Relaxed structures: Cu2CdSnSe4

A uniaxial stress strained Cu2CdSnSe4 along [001]. Positive strain is tensile. The atoms and the rest of the lattice relaxed, so that the only stress is the imposed one.

Cu2CdSnSe4 (I-42m), relaxed in HSEsol (our DFT code):
{"group": "I-42m", "cell": {"a": 5.805, "c": 11.351}, "sites": [["Cd", "2a", 0, 0, 0], ["Cu", "4d", 0, 0.5, 0.25], ["Se", "8i", 0.2433, 0.2433, 0.6386], ["Sn", "2b", 0, 0, 0.5]]}

Cu2CdSnSe4 (I-42m), relaxed in BLYP+D3 (SIESTA):
{"group": "I-42m", "cell": {"a": 5.906, "c": 11.425}, "sites": [["Cd", "2a", 0, 0, 0], ["Cu", "4d", 0, 0.5, 0.25], ["Se", "8i", 0.248, 0.248, 0.6413], ["Sn", "2b", 0, 0, 0.5]]}

Cu2CdSnSe4 (I-42m), +1.5% uniaxial strain along [001], relaxed in r2SCAN (our DFT code):
{"group": "I-42m", "cell": {"a": 5.818, "c": 11.641}, "sites": [["Cd", "2a", 0, 0, 0], ["Cu", "4d", 0, 0.5, 0.25], ["Se", "8i", 0.2443, 0.2443, 0.64], ["Sn", "2b", 0, 0, 0.5]]}

Cu2CdSnSe4 (I-42m), +1.5% uniaxial strain along [001], relaxed in PBEsol (our DFT code):
{"group": "I-42m", "cell": {"a": 5.77, "c": 11.568}, "sites": [["Cd", "2a", 0, 0, 0], ["Cu", "4d", 0, 0.5, 0.25], ["Se", "8i", 0.2463, 0.2463, 0.6418], ["Sn", "2b", 0, 0, 0.5]]}

Cu2CdSnSe4 (I-42m), +1.5% uniaxial strain along [001], relaxed in r2SCAN+D3(BJ)+SOC (our DFT code):
{"group": "I-42m", "cell": {"a": 5.783, "c": 11.574}, "sites": [["Cd", "2a", 0, 0, 0], ["Cu", "4d", 0, 0.5, 0.25], ["Se", "8i", 0.2446, 0.2446, 0.6402], ["Sn", "2b", 0, 0, 0.5]]}

Cu2CdSnSe4 (I-42m), +1.5% uniaxial strain along [001], relaxed in HSEsol (our DFT code):
{"group": "I-42m", "cell": {"a": 5.771, "c": 11.523}, "sites": [["Cd", "2a", 0, 0, 0], ["Cu", "4d", 0, 0.5, 0.25], ["Se", "8i", 0.2434, 0.2434, 0.6381], ["Sn", "2b", 0, 0, 0.5]]}

Cu2CdSnSe4 (I-42m), +1.5% uniaxial strain along [001], relaxed in HSE06 (VASP):
{"group": "I-42m", "cell": {"a": 5.845, "c": 11.676}, "sites": [["Cd", "2a", 0, 0, 0], ["Cu", "4d", 0, 0.5, 0.25], ["Se", "8i", 0.2419, 0.2419, 0.6368], ["Sn", "2b", 0, 0, 0.5]]}

Cu2CdSnSe4 (I-42m), +3% uniaxial strain along [001], relaxed in r2SCAN (our DFT code):
{"group": "I-42m", "cell": {"a": 5.785, "c": 11.813}, "sites": [["Cd", "2a", 0, 0, 0], ["Cu", "4d", 0, 0.5, 0.25], ["Se", "8i", 0.2444, 0.2444, 0.6395], ["Sn", "2b", 0, 0, 0.5]]}

Cu2CdSnSe4 (I-42m), +3% uniaxial strain along [001], relaxed in PBEsol (our DFT code):
{"group": "I-42m", "cell": {"a": 5.736, "c": 11.739}, "sites": [["Cd", "2a", 0, 0, 0], ["Cu", "4d", 0, 0.5, 0.25], ["Se", "8i", 0.2464, 0.2464, 0.6413], ["Sn", "2b", 0, 0, 0.5]]}

Cu2CdSnSe4 (I-42m), +3% uniaxial strain along [001], relaxed in r2SCAN+D3(BJ)+SOC (our DFT code):
{"group": "I-42m", "cell": {"a": 5.75, "c": 11.745}, "sites": [["Cd", "2a", 0, 0, 0], ["Cu", "4d", 0, 0.5, 0.25], ["Se", "8i", 0.2447, 0.2447, 0.6397], ["Sn", "2b", 0, 0, 0.5]]}

Cu2CdSnSe4 (I-42m), +3% uniaxial strain along [001], relaxed in HSEsol (our DFT code):
{"group": "I-42m", "cell": {"a": 5.738, "c": 11.694}, "sites": [["Cd", "2a", 0, 0, 0], ["Cu", "4d", 0, 0.5, 0.25], ["Se", "8i", 0.2434, 0.2434, 0.6375], ["Sn", "2b", 0, 0, 0.5]]}

Cu2CdSnSe4 (I-42m), +3% uniaxial strain along [001], relaxed in HSE06 (VASP):
{"group": "I-42m", "cell": {"a": 5.815, "c": 11.849}, "sites": [["Cd", "2a", 0, 0, 0], ["Cu", "4d", 0, 0.5, 0.25], ["Se", "8i", 0.2419, 0.2419, 0.6362], ["Sn", "2b", 0, 0, 0.5]]}

Cu2CdSnSe4 (I-42m), +4.5% uniaxial strain along [001], relaxed in r2SCAN (our DFT code):
{"group": "I-42m", "cell": {"a": 5.753, "c": 11.985}, "sites": [["Cd", "2a", 0, 0, 0], ["Cu", "4d", 0, 0.5, 0.25], ["Se", "8i", 0.2446, 0.2446, 0.6391], ["Sn", "2b", 0, 0, 0.5]]}

Cu2CdSnSe4 (I-42m), +4.5% uniaxial strain along [001], relaxed in PBEsol (our DFT code):
{"group": "I-42m", "cell": {"a": 5.704, "c": 11.91}, "sites": [["Cd", "2a", 0, 0, 0], ["Cu", "4d", 0, 0.5, 0.25], ["Se", "8i", 0.2466, 0.2466, 0.6409], ["Sn", "2b", 0, 0, 0.5]]}

Cu2CdSnSe4 (I-42m), +4.5% uniaxial strain along [001], relaxed in SOGGA (VASP):
{"group": "I-42m", "cell": {"a": 5.689, "c": 11.856}, "sites": [["Cd", "2a", 0, 0, 0], ["Cu", "4d", 0, 0.5, 0.25], ["Se", "8i", 0.2462, 0.2462, 0.6411], ["Sn", "2b", 0, 0, 0.5]]}

Cu2CdSnSe4 (I-42m), +4.5% uniaxial strain along [001], relaxed in r2SCAN+D3(BJ)+SOC (our DFT code):
{"group": "I-42m", "cell": {"a": 5.717, "c": 11.916}, "sites": [["Cd", "2a", 0, 0, 0], ["Cu", "4d", 0, 0.5, 0.25], ["Se", "8i", 0.2449, 0.2449, 0.6393], ["Sn", "2b", 0, 0, 0.5]]}

Cu2CdSnSe4 (I-42m), +4.5% uniaxial strain along [001], relaxed in HSEsol (our DFT code):
{"group": "I-42m", "cell": {"a": 5.706, "c": 11.864}, "sites": [["Cd", "2a", 0, 0, 0], ["Cu", "4d", 0, 0.5, 0.25], ["Se", "8i", 0.2435, 0.2435, 0.6369], ["Sn", "2b", 0, 0, 0.5]]}

Cu2CdSnSe4 (I-42m), +4.5% uniaxial strain along [001], relaxed in HSE06 (VASP):
{"group": "I-42m", "cell": {"a": 5.782, "c": 12.021}, "sites": [["Cd", "2a", 0, 0, 0], ["Cu", "4d", 0, 0.5, 0.25], ["Se", "8i", 0.242, 0.242, 0.6356], ["Sn", "2b", 0, 0, 0.5]]}

Cu2CdSnSe4 (I-42m), +4.5% uniaxial strain along [001], relaxed in BLYP+D3 (SIESTA):
{"group": "I-42m", "cell": {"a": 5.798, "c": 11.943}, "sites": [["Cd", "2a", 0, 0, 0], ["Cu", "4d", 0, 0.5, 0.25], ["Se", "8i", 0.2485, 0.2485, 0.64], ["Sn", "2b", 0, 0, 0.5]]}

Cu2CdSnSe4 (I-42m), +4.5% uniaxial strain along [001], other dimensions held, relaxed in r2SCAN (our DFT code):
{"group": "I-42m", "cell": {"a": 5.852, "c": 11.985}, "sites": [["Cd", "2a", 0, 0, 0], ["Cu", "4d", 0, 0.5, 0.25], ["Se", "8i", 0.2439, 0.2439, 0.6389], ["Sn", "2b", 0, 0, 0.5]]}

Cu2CdSnSe4 (I-42m), +4.5% uniaxial strain along [001], other dimensions held, relaxed in PBEsol (our DFT code):
{"group": "I-42m", "cell": {"a": 5.804, "c": 11.91}, "sites": [["Cd", "2a", 0, 0, 0], ["Cu", "4d", 0, 0.5, 0.25], ["Se", "8i", 0.2459, 0.2459, 0.6409], ["Sn", "2b", 0, 0, 0.5]]}

Cu2CdSnSe4 (I-42m), +4.5% uniaxial strain along [001], other dimensions held, relaxed in r2SCAN+D3(BJ)+SOC (our DFT code):
{"group": "I-42m", "cell": {"a": 5.818, "c": 11.916}, "sites": [["Cd", "2a", 0, 0, 0], ["Cu", "4d", 0, 0.5, 0.25], ["Se", "8i", 0.2442, 0.2442, 0.6391], ["Sn", "2b", 0, 0, 0.5]]}

Cu2CdSnSe4 (I-42m), +4.5% uniaxial strain along [001], other dimensions held, relaxed in HSEsol (our DFT code):
{"group": "I-42m", "cell": {"a": 5.805, "c": 11.864}, "sites": [["Cd", "2a", 0, 0, 0], ["Cu", "4d", 0, 0.5, 0.25], ["Se", "8i", 0.2426, 0.2426, 0.6364], ["Sn", "2b", 0, 0, 0.5]]}

Cu2CdSnSe4 (I-42m), +4.5% uniaxial strain along [001], other dimensions held, relaxed in HSE06 (VASP):
{"group": "I-42m", "cell": {"a": 5.882, "c": 12.021}, "sites": [["Cd", "2a", 0, 0, 0], ["Cu", "4d", 0, 0.5, 0.25], ["Se", "8i", 0.2412, 0.2412, 0.6351], ["Sn", "2b", 0, 0, 0.5]]}
